Relaxed structures: Ni3N

In Ni3N, every Ni atom was replaced by Mg or V. Each began in the structure of Ni3N, and the atoms and the lattice relaxed within its symmetry.

Mg3N (P6322), relaxed in PBEsol:
{"group": "P6_322", "cell": {"a": 5.39, "c": 5.113}, "sites": [["Mg", "6g", 0, 0.3501, 0], ["N", "2c", "1/3", "2/3", 0.25]]}

Mg3N (P6322), relaxed in r2SCAN:
{"group": "P6_322", "cell": {"a": 5.39, "c": 5.119}, "sites": [["Mg", "6g", 0, 0.3521, 0], ["N", "2c", "1/3", "2/3", 0.25]]}

V3N (P6322), unstable to distortion according to a learned potential, relaxed in PBEsol:
{"group": "P6_322", "cell": {"a": 4.777, "c": 4.517}, "sites": [["N", "2c", "1/3", "2/3", 0.25], ["V", "6g", 0, 0.3359, 0]]}

V3N (P6322), held on the lattice of Ni3N, relaxed in PBEsol:
{"group": "P6_322", "cell": {"a": 4.547, "c": 4.238}, "sites": [["N", "2c", "1/3", "2/3", 0.25], ["V", "6g", 0, 0.324, 0]]}

V3N (P6322), held on the lattice of Ni3N, relaxed in r2SCAN:
{"group": "P6_322", "cell": {"a": 4.573, "c": 4.24}, "sites": [["N", "2c", "1/3", "2/3", 0.25], ["V", "6g", 0, 0.3239, 0]]}
